Relaxed structures: Ir2Cu3

Films of Ir2Cu3 with (10-11) faces were cut to different thicknesses. Each has the bulk's composition, and bare surfaces. Indices refer to the conventional cell of the ordered crystal (R-3m). On the cubic axes of the simpler crystal in which Cu and Ir aren't told apart, (10-11) is of the type {733}. The in-plane lattice was held at the bulk's, and all atoms relaxed.

Ir2Cu3 (R-3m), relaxed in PBEsol:
{"group": "R-3m", "cell": {"a": 2.654, "c": 31.259}, "sites": [["Cu", "3a", 0, 0, 0], ["Cu", "6c", 0, 0, 0.3966], ["Ir", "6c", 0, 0, 0.2018]]}

The (10-11) surface of Ir2Cu3 (R-3m), 4.6 Å film, relaxed in r2SCAN:
10
Lattice="10.5705 0.0008 0 -0.336 2.643 0 0 0 17.1119" pbc="T T F"
Cu 8.435 2.415 6.503
Ir 6.162 2.126 7.339
Cu 10.352 1.316 7.506
Ir 4.161 0.529 7.574
Cu 1.745 0.222 8.459
Cu 8.153 1.036 8.653
Ir 5.738 0.729 9.538
Cu 9.781 2.586 9.606
Ir 3.4 1.775 9.773
Cu 1.128 1.486 10.609

The (10-11) surface of Ir2Cu3 (R-3m), 4.6 Å film, relaxed in PBEsol:
10
Lattice="10.5317 0.0011 0 -0.3346 2.6326 0 0 0 17.1119" pbc="T T F"
Cu 8.388 2.404 6.516
Ir 6.131 2.117 7.373
Cu 10.307 1.31 7.506
Ir 4.134 0.525 7.551
Cu 1.738 0.221 8.444
Cu 8.124 1.033 8.668
Ir 5.728 0.728 9.561
Cu 9.752 2.577 9.606
Ir 3.396 1.769 9.739
Cu 1.14 1.482 10.596

The (10-11) surface of Ir2Cu3 (R-3m), 6.9 Å film, relaxed in r2SCAN:
15
Lattice="10.5705 0.0008 0 -0.336 2.643 0 0 0 19.4049" pbc="T T F"
Cu 8.196 2.385 6.789
Ir 4.067 0.517 7.098
Cu 10.265 1.305 7.56
Ir 5.933 2.097 7.785
Cu 1.747 0.222 8.308
Cu 8.161 1.037 8.851
Ir 3.563 1.796 9.301
Cu 9.898 2.601 9.702
Ir 5.999 0.763 10.104
Cu 1.402 1.521 10.554
Cu 7.815 2.336 11.097
Ir 3.629 0.461 11.62
Cu 9.868 1.254 11.845
Ir 5.495 2.041 12.307
Cu 1.366 0.174 12.616

The (10-11) surface of Ir2Cu3 (R-3m), 6.9 Å film, relaxed in PBEsol:
15
Lattice="10.5317 0.0011 0 -0.3346 2.6326 0 0 0 19.4049" pbc="T T F"
Cu 8.157 2.375 6.807
Ir 4.045 0.514 7.082
Cu 10.224 1.3 7.573
Ir 5.902 2.088 7.806
Cu 1.751 0.223 8.302
Cu 8.12 1.032 8.868
Ir 3.571 1.792 9.29
Cu 9.862 2.591 9.702
Ir 5.956 0.757 10.115
Cu 1.408 1.517 10.537
Cu 7.776 2.326 11.103
Ir 3.625 0.461 11.599
Cu 9.835 1.25 11.832
Ir 5.482 2.034 12.323
Cu 1.37 0.174 12.598

The (10-11) surface of Ir2Cu3 (R-3m), 9.2 Å film, relaxed in r2SCAN:
20
Lattice="10.5705 0.0008 0 -0.336 2.643 0 0 0 21.698" pbc="T T F"
Cu 8.217 2.387 6.826
Ir 4.08 0.519 7.045
Cu 10.27 1.305 7.616
Ir 5.94 2.098 7.764
Cu 1.761 0.224 8.34
Cu 8.142 1.035 8.893
Ir 3.596 1.8 9.266
Cu 9.913 2.603 9.762
Ir 5.933 0.754 10.126
Cu 1.415 1.523 10.615
Cu 7.811 2.336 11.083
Ir 3.629 0.461 11.572
Cu 9.884 1.256 11.936
Ir 5.63 2.058 12.432
Cu 1.42 0.181 12.805
Cu 7.801 0.992 13.358
Ir 3.286 1.761 13.934
Cu 9.527 2.554 14.082
Ir 5.482 0.697 14.653
Cu 1.01 1.471 14.872

The (10-11) surface of Ir2Cu3 (R-3m), 9.2 Å film, relaxed in PBEsol:
20
Lattice="10.5317 0.0011 0 -0.3346 2.6326 0 0 0 21.698" pbc="T T F"
Cu 8.174 2.377 6.837
Ir 4.045 0.514 7.049
Cu 10.227 1.3 7.627
Ir 5.904 2.088 7.783
Cu 1.758 0.223 8.344
Cu 8.107 1.03 8.9
Ir 3.595 1.795 9.272
Cu 9.876 2.593 9.765
Ir 5.91 0.751 10.132
Cu 1.413 1.517 10.611
Cu 7.779 2.326 11.087
Ir 3.617 0.46 11.566
Cu 9.848 1.252 11.933
Ir 5.597 2.049 12.426
Cu 1.42 0.181 12.798
Cu 7.769 0.988 13.354
Ir 3.288 1.756 13.915
Cu 9.497 2.545 14.071
Ir 5.482 0.697 14.649
Cu 1.019 1.467 14.861
